Relaxed structures: CuBiOTe

Biaxial strain was applied to CuBiOTe in the (001) plane. Positive strain is tensile. Indices refer to the conventional cell of the ordered crystal (P4/nmm). The atoms and the rest of the lattice relaxed, so that the only stress is the imposed one.

CuBiOTe (P4/nmm), -1% biaxial strain in the (001) plane, relaxed in r2SCAN (VASP):
{"group": "P4/nmm", "origin": 2, "cell": {"a": 3.99, "c": 9.744}, "sites": [["Bi", "2c", 0.25, 0.25, 0.8732], ["Cu", "2b", 0.25, 0.75, 0.5], ["O", "2a", 0.25, 0.75, 0], ["Te", "2c", 0.25, 0.25, 0.3217]]}

CuBiOTe (P4/nmm), -0.5% biaxial strain in the (001) plane, relaxed in r2SCAN (VASP):
{"group": "P4/nmm", "origin": 2, "cell": {"a": 4.01, "c": 9.691}, "sites": [["Bi", "2c", 0.25, 0.25, 0.8734], ["Cu", "2b", 0.25, 0.75, 0.5], ["O", "2a", 0.25, 0.75, 0], ["Te", "2c", 0.25, 0.25, 0.3218]]}

CuBiOTe (P4/nmm), +0.5% biaxial strain in the (001) plane, relaxed in r2SCAN (VASP):
{"group": "P4/nmm", "origin": 2, "cell": {"a": 4.05, "c": 9.587}, "sites": [["Bi", "2c", 0.25, 0.25, 0.8739], ["Cu", "2b", 0.25, 0.75, 0.5], ["O", "2a", 0.25, 0.75, 0], ["Te", "2c", 0.25, 0.25, 0.322]]}

CuBiOTe (P4/nmm), +1% biaxial strain in the (001) plane, relaxed in r2SCAN (VASP):
{"group": "P4/nmm", "origin": 2, "cell": {"a": 4.071, "c": 9.536}, "sites": [["Bi", "2c", 0.25, 0.25, 0.8742], ["Cu", "2b", 0.25, 0.75, 0.5], ["O", "2a", 0.25, 0.75, 0], ["Te", "2c", 0.25, 0.25, 0.3221]]}

CuBiOTe (P4/nmm), +1% biaxial strain in the (001) plane, other dimensions held, relaxed in r2SCAN (VASP):
{"group": "P4/nmm", "origin": 2, "cell": {"a": 4.071, "c": 9.64}, "sites": [["Bi", "2c", 0.25, 0.25, 0.875], ["Cu", "2b", 0.25, 0.75, 0.5], ["O", "2a", 0.25, 0.75, 0], ["Te", "2c", 0.25, 0.25, 0.3228]]}
